Relaxed structures: RuSi

In RuSi, one Si atom in 16 was replaced by Br, Cd or Pt. All runs used one cell of 32 atoms, in which the atoms and the lattice relaxed.

Br substituting for Si in RuSi (P213), 1 in 16, relaxed in r2SCAN (VASP):
{"group": "R3", "cell": {"a": 13.397, "c": 8.256}, "sites": [["Br", "3a", 0, 0, 0.4286], ["Ru", "3a", 0, 0, 0.0923], ["Ru", "9b", 0.0023, 0.6209, 0.6281], ["Ru", "9b", 0.0039, 0.5053, 0.1251], ["Ru", "9b", 0.0378, 0.2126, 0.9551], ["Ru", "9b", 0.1277, 0.0025, 0.6339], ["Ru", "9b", 0.1652, 0.4586, 0.9535], ["Si", "9b", 0.053, 0.8583, 0.1864], ["Si", "9b", 0.0545, 0.3596, 0.1911], ["Si", "9b", 0.1359, 0.7013, 0.2052], ["Si", "9b", 0.1392, 0.1148, 0.8696], ["Si", "9b", 0.1641, 0.3334, 0.7452]]}

Br substituting for Si in RuSi (P213), 1 in 16, relaxed in PBEsol (Quantum ESPRESSO):
{"group": "R3", "cell": {"a": 13.327, "c": 8.204}, "sites": [["Br", "3a", 0, 0, 0.4242], ["Ru", "3a", 0, 0, 0.0935], ["Ru", "9b", 0.0035, 0.5043, 0.1223], ["Ru", "9b", 0.0036, 0.6226, 0.6277], ["Ru", "9b", 0.0377, 0.213, 0.9566], ["Ru", "9b", 0.1263, 0.0003, 0.6338], ["Ru", "9b", 0.1677, 0.4592, 0.9558], ["Si", "9b", 0.0531, 0.8581, 0.1886], ["Si", "9b", 0.0542, 0.3585, 0.1927], ["Si", "9b", 0.1375, 0.7008, 0.2034], ["Si", "9b", 0.1385, 0.1145, 0.8688], ["Si", "9b", 0.1647, 0.3334, 0.7444]]}

Cd substituting for Si in RuSi (P213), 1 in 16, relaxed in r2SCAN (VASP):
{"group": "R3", "cell": {"a": 13.33, "c": 8.293}, "sites": [["Cd", "3a", 0, 0, 0.4025], ["Ru", "3a", 0, 0, 0.0925], ["Ru", "9b", 0.0004, 0.5015, 0.1258], ["Ru", "9b", 0.0006, 0.6256, 0.627], ["Ru", "9b", 0.0045, 0.1322, 0.6395], ["Ru", "9b", 0.041, 0.2133, 0.9598], ["Ru", "9b", 0.166, 0.4566, 0.9546], ["Si", "9b", 0.0006, 0.5013, 0.4122], ["Si", "9b", 0.054, 0.8596, 0.1927], ["Si", "9b", 0.0555, 0.3598, 0.1947], ["Si", "9b", 0.1366, 0.113, 0.8646], ["Si", "9b", 0.1451, 0.6978, 0.1974]]}

Cd substituting for Si in RuSi (P213), 1 in 16, relaxed in PBEsol (Quantum ESPRESSO):
{"group": "R3", "cell": {"a": 13.269, "c": 8.251}, "sites": [["Cd", "3a", 0, 0, 0.4028], ["Ru", "3a", 0, 0, 0.0926], ["Ru", "9b", 0.0003, 0.5016, 0.1239], ["Ru", "9b", 0.0014, 0.626, 0.6275], ["Ru", "9b", 0.0058, 0.1327, 0.6399], ["Ru", "9b", 0.0404, 0.2137, 0.9602], ["Ru", "9b", 0.1669, 0.457, 0.9551], ["Si", "9b", 0.0003, 0.5014, 0.4114], ["Si", "9b", 0.0539, 0.8592, 0.1932], ["Si", "9b", 0.0551, 0.3594, 0.1949], ["Si", "9b", 0.1366, 0.1136, 0.8645], ["Si", "9b", 0.1456, 0.6981, 0.1976]]}

Pt substituting for Si in RuSi (P213), 1 in 16, relaxed in r2SCAN (VASP):
{"group": "R3", "cell": {"a": 13.313, "c": 8.25}, "sites": [["Pt", "3a", 0, 0, 0.3925], ["Ru", "3a", 0, 0, 0.088], ["Ru", "9b", 0.001, 0.6281, 0.626], ["Ru", "9b", 0.0064, 0.1267, 0.6362], ["Ru", "9b", 0.0426, 0.2141, 0.9608], ["Ru", "9b", 0.1656, 0.3339, 0.4566], ["Ru", "9b", 0.1685, 0.4558, 0.957], ["Si", "9b", 0.0022, 0.5027, 0.412], ["Si", "9b", 0.0553, 0.8615, 0.2008], ["Si", "9b", 0.0554, 0.3588, 0.1984], ["Si", "9b", 0.1387, 0.1135, 0.8671], ["Si", "9b", 0.1458, 0.6951, 0.1917]]}

Pt substituting for Si in RuSi (P213), 1 in 16, relaxed in PBEsol (Quantum ESPRESSO):
{"group": "R3", "cell": {"a": 13.242, "c": 8.221}, "sites": [["Pt", "3a", 0, 0, 0.3947], ["Ru", "3a", 0, 0, 0.0895], ["Ru", "9b", 0.0023, 0.6287, 0.6266], ["Ru", "9b", 0.0081, 0.1277, 0.6373], ["Ru", "9b", 0.0418, 0.2146, 0.9615], ["Ru", "9b", 0.1659, 0.3338, 0.4545], ["Ru", "9b", 0.1699, 0.4567, 0.9567], ["Si", "9b", 0.0019, 0.5025, 0.4108], ["Si", "9b", 0.0546, 0.8608, 0.2003], ["Si", "9b", 0.0552, 0.3585, 0.1982], ["Si", "9b", 0.1387, 0.114, 0.8672], ["Si", "9b", 0.1466, 0.6959, 0.1921]]}
